Y2IrNi (P4/mmm)

Y2IrNi was modelled from Y2RuNi (P4/mmm) by replacing Ru by Ir.

How was it computed?
Our DFT code relaxed the cell in r2SCAN, with our DFT code's soft PAW datasets, plane waves to 500 eV, Gaussian smearing of 0.1 eV. A copy was also relaxed with the hybrid HSE06 (our DFT code), PBEsol (Quantum ESPRESSO) and the machine-learned potential MACE-MPA-0.

Computing times, on virtual CPUs of a shared AMD EPYC server
Method | k-points | One run
r2SCAN (our DFT code) | 11×11×5 | 44 s on 1 CPU
r2SCAN (VASP) | 11×11×5 | not given
PBEsol (Quantum ESPRESSO) | 11×11×5 | not given
M11-L (VASP) | 11×11×5 | not given
LAK (VASP) | 11×11×5 | not given
HSE06 (our DFT code) | 9×9×4 | 58 s on 2 CPUs
MACE-MPA-0 | n/a | under 1 s on 1 CPU
PBEsol+DMFT (w2dynamics) | 16×16×8 | not given
One run is the wall time to compute the 4-atom cell from scratch, at fixed geometry with those k-points, plus any analysis of its bands, orbitals and charges, which differs between methods. DMFT's k-points and times are for primitive cells, which can have fewer atoms, and one run covers its bands and all the iterations of its loop.

The properties listed below are for a state with no moment on Ni. The Fermi velocity is from interpolated bands, which at times puts it 10 to 20% too low. HSE06 tends to make a metal's bands too wide and its moments too large, so a GGA is often nearer to measurement. The density of states is a broadened average over interpolated bands, and can be 20% or more from the value at the Fermi level itself.

Where are the atoms?
data_Y2IrNi
_symmetry_space_group_name_H-M 'P4/mmm'
_symmetry_Int_Tables_number 123
_cell_length_a 3.394
_cell_length_b 3.394
_cell_length_c 6.806
_cell_angle_alpha 90
_cell_angle_beta 90
_cell_angle_gamma 90
loop_
_atom_site_label
_atom_site_fract_x
_atom_site_fract_y
_atom_site_fract_z
Ni1 0.5 0.5 0
Y1 0 0 0.2488
Ir1 0.5 0.5 0.5

What does the calculation predict?
Property | r2SCAN | HSE06 | PBEsol | MACE-MPA-0
Formation energy (eV/atom) | −0.616 | −0.658 | −0.560 | −0.592
Volume per atom (Å³) | 19.60 | 19.50 | 19.02 | 20.00
Bulk modulus (GPa) | n/a | n/a | n/a | 99
Density of states at E_F (states/eV per atom) | 0.52 | 0.46 | 0.55 | n/a
Highest phonon at Γ (cm⁻¹) | n/a | 207 | n/a | 181
Mean Fermi velocity (10⁵ m/s) | 4.9 | 5.4 | 4.6 | n/a

It has no band gap in r2SCAN. It has none in HSE06 either. With 14×14×7 k-points in place of 11×11×5, r2SCAN gives a density of states at E_F of 0.69 states/eV per atom and a mean Fermi velocity of 4.4 × 10⁵ m/s. RPA@r2SCAN in the program VASP has no result, as it didn't converge within the allowed steps. Dynamical mean-field theory (PBEsol+DMFT in w2dynamics; U = 8.5 eV and J = 0.93 eV on Ni d) describes the paramagnet at 600 K. Such results depend on U and J. The paramagnet is a Fermi liquid. It has a mass enhancement of 1.1 and no large unscreened d moment.

What is known of its stability?
At 0 K, HSE06 finds no imaginary vibration at the zone centre.